Relaxed structures: MgSiN2

Films of MgSiN2 with (010) faces were cut to different thicknesses. Each has the bulk's composition, and bare surfaces. The in-plane lattice was held at the bulk's, and all atoms relaxed.

The (010) surface of MgSiN2 (Pna21), 6.5 Å film, relaxed in PBEsol (VASP):
16
Lattice="4.9939 0 0 0 5.2765 0 0 0 18.2448" pbc="T T F"
N 0.48 0.575 6.486
Mg 2.503 0.517 6.669
N 3.288 2.403 6.928
Si 4.92 2.026 7.03
N 0.788 2.946 8.168
Mg 0.057 4.821 8.192
Si 2.528 3.06 8.333
N 2.954 4.758 8.476
N 2.954 2.12 9.769
Si 2.528 0.422 9.911
N 0.788 0.308 10.077
Mg 0.057 2.183 10.052
Si 4.92 4.664 11.214
N 3.288 5.041 11.317
Mg 2.503 3.156 11.576
N 0.48 3.214 11.759

The (010) surface of MgSiN2 (Pna21), 9.7 Å film, relaxed in PBEsol (VASP):
24
Lattice="4.9939 0 0 0 5.2765 0 0 0 21.4798" pbc="T T F"
N 0.474 0.517 6.511
Mg 2.5 0.46 6.683
N 3.283 2.36 6.9
Si 4.914 1.982 7.011
N 0.786 2.916 8.139
Si 2.526 3.015 8.306
Mg 0.054 4.795 8.257
N 2.95 4.704 8.497
N 2.955 2.063 9.733
Si 2.501 0.367 9.922
Mg 0.073 2.185 9.979
N 0.764 0.247 10.116
N 3.261 5.03 11.363
Mg 2.57 3.091 11.501
Si 0.005 4.91 11.558
N 0.458 3.213 11.747
N 0.453 0.572 12.983
Mg 2.551 0.482 13.223
Si 0.029 2.262 13.174
N 3.283 2.361 13.341
Si 2.417 3.295 14.469
N 0.786 2.916 14.58
Mg 0.003 4.816 14.797
N 2.971 4.76 14.968

The (010) surface of MgSiN2 (Pna21), 16.2 Å film, relaxed in PBEsol (VASP):
40
Lattice="4.9939 0 0 0 5.2765 0 0 0 27.9497" pbc="T T F"
N 0.473 0.519 6.506
Mg 2.498 0.461 6.679
N 3.281 2.359 6.905
Si 4.913 1.982 7.012
N 0.784 2.915 8.14
Mg 0.051 4.794 8.248
Si 2.524 3.015 8.311
N 2.948 4.706 8.491
N 2.95 2.067 9.741
Si 2.499 0.368 9.914
Mg 0.069 2.187 9.981
N 0.762 0.245 10.106
N 3.261 5.02 11.35
Mg 2.559 3.085 11.535
Si 0.004 4.906 11.544
N 0.455 3.215 11.752
N 0.45 0.574 12.966
Mg 2.56 0.442 13.176
Si 0.003 2.267 13.166
N 3.261 2.383 13.354
N 0.764 2.894 14.596
Si 2.5 3.009 14.784
Mg 0.063 4.835 14.773
N 2.947 4.703 14.984
N 2.952 2.062 16.197
Si 2.501 0.371 16.406
Mg 0.062 2.192 16.414
N 0.764 0.257 16.6
N 3.259 5.031 17.844
Mg 2.566 3.089 17.968
Si 0.002 4.909 18.036
N 0.453 3.21 18.208
N 0.451 0.571 19.459
Si 0.027 2.262 19.639
Mg 2.548 0.483 19.702
N 3.281 2.362 19.81
Si 2.416 3.295 20.938
N 0.784 2.918 21.045
Mg 0.001 4.815 21.271
N 2.97 4.758 21.444
